Relaxed structures: CoPt2NiSi2

The amount of Zn in CoPt2NiSi2 was varied, by putting it in place of one Si atom (next to 1 Co, 3 Ni and 3 Pt) in cells of 24 and 12 atoms. In each cell the atoms and the lattice relaxed.

CoPt2NiSi2 (R3m), relaxed in r2SCAN (VASP):
{"group": "R3m", "cell": {"a": 3.808, "c": 19.598}, "sites": [["Co", "3a", 0, 0, 0.0448], ["Ni", "3a", 0, 0, 0.4559], ["Pt", "3a", 0, 0, 0.6276], ["Pt", "3a", 0, 0, 0.8716], ["Si", "3a", 0, 0, 0.1587], ["Si", "3a", 0, 0, 0.3413]]}

Zn substituting for Si (next to 1 Co, 3 Ni and 3 Pt) in CoPt2NiSi2 (R3m), 12.5% Zn, relaxed in r2SCAN (VASP):
{"group": "R3m", "cell": {"a": 7.668, "c": 19.416}, "sites": [["Co", "3a", 0, 0, 0.9534], ["Co", "9b", 0.1682, 0.3365, 0.2911], ["Ni", "3a", 0, 0, 0.5481], ["Ni", "9b", 0.0006, 0.5003, 0.5431], ["Pt", "3a", 0, 0, 0.1296], ["Pt", "3a", 0, 0, 0.367], ["Pt", "9b", 0.0247, 0.5124, 0.127], ["Pt", "9b", 0.1671, 0.3343, 0.7078], ["Si", "3a", 0, 0, 0.6634], ["Si", "9b", 0.0021, 0.501, 0.8438], ["Si", "9b", 0.0052, 0.5026, 0.6582], ["Zn", "3a", 0, 0, 0.8257]]}

Zn substituting for Si (next to 1 Co, 3 Ni and 3 Pt) in CoPt2NiSi2 (R3m), 12.5% Zn, relaxed in PBEsol (VASP):
{"group": "R3m", "cell": {"a": 7.727, "c": 18.787}, "sites": [["Co", "3a", 0, 0, 0.0455], ["Co", "9b", 0.0036, 0.5018, 0.0405], ["Ni", "3a", 0, 0, 0.4531], ["Ni", "9b", 0.1668, 0.3336, 0.7921], ["Pt", "3a", 0, 0, 0.6329], ["Pt", "3a", 0, 0, 0.8714], ["Pt", "9b", 0.0008, 0.5004, 0.6244], ["Pt", "9b", 0.1782, 0.3565, 0.2073], ["Si", "3a", 0, 0, 0.3346], ["Si", "9b", 0.1676, 0.3353, 0.4913], ["Si", "9b", 0.1694, 0.3387, 0.6733], ["Zn", "3a", 0, 0, 0.1757]]}

Zn substituting for Si (next to 1 Co, 3 Ni and 3 Pt) in CoPt2NiSi2 (R3m), 25% Zn, spin-polarized, relaxed in r2SCAN (VASP):
12
Lattice="3.8755 0 0 -1.9377 -3.3563 0 -1.9377 1.1188 -12.8838" pbc="T T T"
Pt 0 0 -12.174
Pt 0 -2.238 -10.557
Zn -1.938 -1.119 -9.586
Ni 0 0 -8.784
Co -1.938 -1.119 -7.203
Si 0 0 -6.55
Pt 0 -2.238 -5.625
Pt 1.938 -1.119 -3.924
Si 0 0 -3.104
Ni 0 -2.238 -2.376
Co 0 0 -0.855
Si 0 -2.238 -0.123

Zn substituting for Si (next to 1 Co, 3 Ni and 3 Pt) in CoPt2NiSi2 (R3m), 25% Zn, spin-polarized, relaxed in PBEsol (VASP):
12
Lattice="3.9093 0 0 -1.9546 -3.3856 0 -1.9546 1.1285 -12.2898" pbc="T T T"
Pt 0 0 -11.597
Pt 0 -2.257 -10.07
Zn -1.955 -1.129 -9.178
Ni 0 0 -8.458
Co -1.955 -1.129 -6.836
Si 0 0 -6.244
Pt 0 -2.257 -5.369
Pt 1.955 -1.129 -3.765
Si 0 0 -2.972
Ni 0 -2.257 -2.291
Co 0 0 -0.755
Si 0 -2.257 -0.06
